Sc4AuSe3 (P2/c)

The starting structure is a calculated one from the Alexandria database (agm006082595).

Method
Structure relaxed by r2SCAN in our DFT code. Also run on that structure: the hybrid HSE06 (our DFT code). Relaxed separately: PBEsol (our DFT code) and the machine-learned potential PET-MAD-S 1.6.

Computing times, on virtual CPUs of a shared AMD EPYC server
Method | k-points | One run
r2SCAN (our DFT code) | 5×4×5 | 68 s on 2 CPUs
r2SCAN (VASP) | 5×4×5 | not given
PBEsol (our DFT code) | 5×4×5 | 93 s on 1 CPU
r2SCAN+SOC (our DFT code) | 5×4×5 | 79 s on 6 CPUs
HLE17 (VASP) | 5×4×5 | not given
HSE06 (our DFT code) | 5×4×5 | 1.7 min on 8 CPUs
HISS (our DFT code) | 5×4×5 | 1.8 min on 8 CPUs
PET-MAD-S 1.6 | n/a | under 1 s on 1 CPU
One run is the wall time to compute the 16-atom cell from scratch, at fixed geometry with those k-points, plus any analysis of its bands, orbitals and charges, which differs between methods.

HSE06 tends to make a metal's bands too wide and its moments too large, so a GGA is often nearer to measurement. The density of states is a broadened average over interpolated bands, and can be 20% or more from the value at the Fermi level itself.

Properties
Method | Formation energy (eV/atom) | Volume per atom (Å³) | Density of states within 0.4 eV of E_F (states/eV per atom) | Highest phonon at Γ (cm⁻¹)
r2SCAN | −1.573 | 20.82 | 0.53 | n/a
HSE06 | n/a | n/a | 0.40 | n/a
PBEsol | −1.434 | 19.99 | 0.56 | 242
PET-MAD-S 1.6 | −1.542 | 20.92 | n/a | 230

It has no band gap in r2SCAN, and the states at the Fermi level are mainly Sc d. It has none in HSE06 or HISS either.

Stability
At 0 K, PBEsol finds a vibration that is very soft or unstable.

Structure
The crystal is monoclinic (P2/c). Its primitive cell in fractional coordinates:
a, b, c = 6.845, 7.789, 6.619 Å; α, β, γ = 90°, 109.26°, 90°
Sc 0.243 0.3673 0.4955
Sc 0.757 0.6327 0.5045
Sc 0.757 0.3673 0.0045
Sc 0.243 0.6327 0.9955
Sc 0.2503 0.1264 0.0011
Sc 0.7497 0.8736 0.9989
Sc 0.7497 0.1264 0.4989
Sc 0.2503 0.8736 0.5011
Se 0 0.6214 0.25
Se 0 0.3786 0.75
Se 0.5 0.3822 0.25
Se 0.5 0.6178 0.75
Se 0.5 0.8727 0.25
Se 0.5 0.1273 0.75
Au 0 0.1181 0.25
Au 0 0.8819 0.75